Relaxed structures: HfZr3C4

In strained HfZr3C4, one Hf atom in 4 was replaced by Ti, Y or Mo. All runs used one cell of 32 atoms, in which the atoms and the lattice normal to the strained plane relaxed.

HfZr3C4 (Cmmm), under -2.4% of biaxial strain in the (110) plane, relaxed in PBEsol:
{"group": "Cmmm", "cell": {"a": 6.423, "b": 6.674, "c": 4.542}, "sites": [["C", "2a", 0, 0, 0], ["C", "2b", 0, 0.5, 0], ["C", "4f", 0.25, 0.25, 0.5], ["Hf", "2c", 0, 0.5, 0.5], ["Zr", "2d", 0, 0, 0.5], ["Zr", "4e", 0.25, 0.25, 0]]}

HfZr3C4 (Cmmm), under -2.4% of biaxial strain in the (110) plane, relaxed in r2SCAN:
{"group": "Cmmm", "cell": {"a": 6.423, "b": 6.757, "c": 4.542}, "sites": [["C", "2a", 0, 0, 0], ["C", "2b", 0, 0.5, 0], ["C", "4f", 0.25, 0.25, 0.5], ["Hf", "2c", 0, 0.5, 0.5], ["Zr", "2d", 0, 0, 0.5], ["Zr", "4e", 0.25, 0.25, 0]]}

Ti substituting for Hf in HfZr3C4 (Cmmm), under -2.4% of biaxial strain in the (110) plane, 1 in 4, relaxed in PBEsol:
{"group": "Fmmm", "cell": {"a": 9.084, "b": 12.846, "c": 13.277}, "sites": [["C", "8d", 0.25, 0, 0.25], ["C", "8e", 0.25, 0.25, 0], ["C", "8f", 0.25, 0.25, 0.25], ["C", "8g", 0.2453, 0, 0], ["C", "16m", 0, 0.123, 0.1231], ["C", "16m", 0, 0.125, 0.3751], ["Hf", "4b", 0, 0, 0.5], ["Hf", "8c", 0, 0.25, 0.25], ["Ti", "4a", 0, 0, 0], ["Zr", "8h", 0, 0.2489, 0], ["Zr", "8i", 0, 0, 0.2495], ["Zr", "32p", 0.2491, 0.1246, 0.1245]]}

Ti substituting for Hf in HfZr3C4 (Cmmm), under -2.4% of biaxial strain in the (110) plane, 1 in 4, relaxed in r2SCAN:
{"group": "Fmmm", "cell": {"a": 9.084, "b": 12.846, "c": 13.446}, "sites": [["C", "8d", 0.25, 0, 0.25], ["C", "8e", 0.25, 0.25, 0], ["C", "8f", 0.25, 0.25, 0.25], ["C", "8g", 0.2454, 0, 0], ["C", "16m", 0, 0.1232, 0.1232], ["C", "16m", 0, 0.125, 0.3751], ["Hf", "4b", 0, 0, 0.5], ["Hf", "8c", 0, 0.25, 0.25], ["Ti", "4a", 0, 0, 0], ["Zr", "8h", 0, 0.2488, 0], ["Zr", "8i", 0, 0, 0.2496], ["Zr", "32p", 0.2491, 0.1246, 0.1245]]}

Y substituting for Hf in HfZr3C4 (Cmmm), under -2.4% of biaxial strain in the (110) plane, 1 in 4, relaxed in PBEsol:
{"group": "Fmmm", "cell": {"a": 9.084, "b": 12.846, "c": 13.447}, "sites": [["C", "8d", 0.25, 0, 0.25], ["C", "8e", 0.25, 0.25, 0], ["C", "8f", 0.25, 0.25, 0.25], ["C", "8g", 0.2428, 0, 0.5], ["C", "16m", 0, 0.125, 0.3751], ["C", "16m", 0, 0.1286, 0.129], ["Hf", "4b", 0, 0, 0.5], ["Hf", "8c", 0, 0.25, 0.25], ["Y", "4a", 0, 0, 0], ["Zr", "8h", 0, 0.2492, 0.5], ["Zr", "8i", 0, 0, 0.2506], ["Zr", "32p", 0.2494, 0.1254, 0.3745]]}

Y substituting for Hf in HfZr3C4 (Cmmm), under -2.4% of biaxial strain in the (110) plane, 1 in 4, relaxed in r2SCAN:
{"group": "Fmmm", "cell": {"a": 9.084, "b": 12.846, "c": 13.626}, "sites": [["C", "8d", 0.25, 0, 0.25], ["C", "8e", 0.25, 0.25, 0], ["C", "8f", 0.25, 0.25, 0.25], ["C", "8g", 0.2424, 0, 0.5], ["C", "16m", 0, 0.1251, 0.3751], ["C", "16m", 0, 0.1288, 0.1293], ["Hf", "4b", 0, 0, 0.5], ["Hf", "8c", 0, 0.25, 0.25], ["Y", "4a", 0, 0, 0], ["Zr", "8h", 0, 0.2493, 0.5], ["Zr", "8i", 0, 0, 0.2505], ["Zr", "32p", 0.2494, 0.1253, 0.3745]]}

Mo substituting for Hf in HfZr3C4 (Cmmm), under -2.4% of biaxial strain in the (110) plane, 1 in 4, relaxed in PBEsol:
{"group": "Fmmm", "cell": {"a": 9.084, "b": 12.846, "c": 13.244}, "sites": [["C", "8d", 0.25, 0, 0.25], ["C", "8e", 0.25, 0.25, 0], ["C", "8f", 0.25, 0.25, 0.25], ["C", "8g", 0.2441, 0, 0], ["C", "16m", 0, 0.122, 0.122], ["C", "16m", 0, 0.125, 0.375], ["Hf", "4b", 0, 0, 0.5], ["Hf", "8c", 0, 0.25, 0.25], ["Mo", "4a", 0, 0, 0], ["Zr", "8h", 0, 0.2492, 0], ["Zr", "8i", 0, 0, 0.2496], ["Zr", "32p", 0.2494, 0.1247, 0.1246]]}

Mo substituting for Hf in HfZr3C4 (Cmmm), under -2.4% of biaxial strain in the (110) plane, 1 in 4, relaxed in r2SCAN:
{"group": "Fmmm", "cell": {"a": 9.084, "b": 12.846, "c": 13.406}, "sites": [["C", "8d", 0.25, 0, 0.25], ["C", "8e", 0.25, 0.25, 0], ["C", "8f", 0.25, 0.25, 0.25], ["C", "8g", 0.2442, 0, 0], ["C", "16m", 0, 0.1221, 0.122], ["C", "16m", 0, 0.125, 0.375], ["Hf", "4b", 0, 0, 0.5], ["Hf", "8c", 0, 0.25, 0.25], ["Mo", "4a", 0, 0, 0], ["Zr", "8h", 0, 0.2492, 0], ["Zr", "8i", 0, 0, 0.2498], ["Zr", "32p", 0.2495, 0.1247, 0.1246]]}
